Relaxed structures: VW2Pd12

In VW2Pd12, every W atom was replaced by Ti, Nb or Ta. Each began in the structure of VW2Pd12, and the atoms and the lattice relaxed within its symmetry.

VW2Pd12 (I4/m), relaxed in r2SCAN (VASP):
{"group": "I4/m", "cell": {"a": 6.219, "c": 11.438}, "sites": [["Pd", "8h", 0.1006, 0.2944, 0.5], ["Pd", "16i", 0.1013, 0.2936, 0.1663], ["V", "2a", 0, 0, 0], ["W", "4e", 0, 0, 0.3329]]}

VW2Pd12 (I4/m), relaxed in PBEsol (GPAW):
{"group": "I4/m", "cell": {"a": 6.158, "c": 11.419}, "sites": [["Pd", "8h", 0.1011, 0.2953, 0.5], ["Pd", "16i", 0.1016, 0.2945, 0.1664], ["V", "2a", 0, 0, 0], ["W", "4e", 0, 0, 0.333]]}

Ti2VPd12 (I4/m), spin-polarized, relaxed in PBEsol (GPAW):
{"group": "I4/m", "cell": {"a": 6.148, "c": 11.502}, "sites": [["Pd", "8h", 0.1024, 0.2973, 0.5], ["Pd", "16i", 0.0982, 0.2969, 0.1664], ["Ti", "4e", 0, 0, 0.3339], ["V", "2a", 0, 0, 0]]}

Nb2VPd12 (I4/m), relaxed in PBEsol (GPAW):
{"group": "I4/m", "cell": {"a": 6.193, "c": 11.492}, "sites": [["Nb", "4e", 0, 0, 0.334], ["Pd", "8h", 0.1042, 0.2978, 0.5], ["Pd", "16i", 0.0987, 0.2958, 0.166], ["V", "2a", 0, 0, 0]]}

Ta2VPd12 (I4/m), relaxed in PBEsol (GPAW):
{"group": "I4/m", "cell": {"a": 6.194, "c": 11.497}, "sites": [["Pd", "8h", 0.1041, 0.2974, 0.5], ["Pd", "16i", 0.0989, 0.2959, 0.1661], ["Ta", "4e", 0, 0, 0.3339], ["V", "2a", 0, 0, 0]]}
